Relaxed structures: Ti2NbRu4Al

Biaxial strain was applied to Ti2NbRu4Al in the (11-20) plane. Positive strain is tensile. Indices refer to the conventional cell of the ordered crystal (R-3m). On the cubic axes of the simpler crystal in which Al and Nb aren't told apart, (11-20) is of the type {110}. The atoms and the rest of the lattice relaxed, so that the only stress is the imposed one.

Ti2NbRu4Al (R-3m), -0.8% biaxial strain in the (11-20) plane, relaxed in PBE (VASP):
{"group": "C2/m", "cell": {"a": 7.495, "b": 4.391, "c": 7.516, "beta": 109.41}, "sites": [["Al", "2d", 0, 0.5, 0.5], ["Nb", "2a", 0, 0, 0], ["Ru", "4i", 0.1237, 0, 0.3718], ["Ru", "4i", 0.1252, 0.5, 0.8762], ["Ti", "4i", 0.246, 0, 0.7362]]}

Ti2NbRu4Al (R-3m), +0.8% biaxial strain in the (11-20) plane, relaxed in PBE (VASP):
{"group": "C2/m", "cell": {"a": 7.615, "b": 4.333, "c": 7.637, "beta": 109.41}, "sites": [["Al", "2d", 0, 0.5, 0.5], ["Nb", "2a", 0, 0, 0], ["Ru", "4i", 0.124, 0, 0.3714], ["Ru", "4i", 0.1256, 0.5, 0.8762], ["Ti", "4i", 0.2446, 0, 0.7356]]}

Ti2NbRu4Al (R-3m), +1.6% biaxial strain in the (11-20) plane, relaxed in PBE (VASP):
{"group": "C2/m", "cell": {"a": 7.676, "b": 4.304, "c": 7.698, "beta": 109.41}, "sites": [["Al", "2d", 0, 0.5, 0.5], ["Nb", "2a", 0, 0, 0], ["Ru", "4i", 0.1241, 0, 0.3712], ["Ru", "4i", 0.1258, 0.5, 0.8762], ["Ti", "4i", 0.244, 0, 0.7353]]}

Ti2NbRu4Al (R-3m), +1.6% biaxial strain in the (11-20) plane, other dimensions held, relaxed in PBE (VASP):
{"group": "C2/m", "cell": {"a": 7.676, "b": 4.362, "c": 7.698, "beta": 109.41}, "sites": [["Al", "2d", 0, 0.5, 0.5], ["Nb", "2a", 0, 0, 0], ["Ru", "4i", 0.1238, 0, 0.3708], ["Ru", "4i", 0.1258, 0.5, 0.8768], ["Ti", "4i", 0.2445, 0, 0.7355]]}
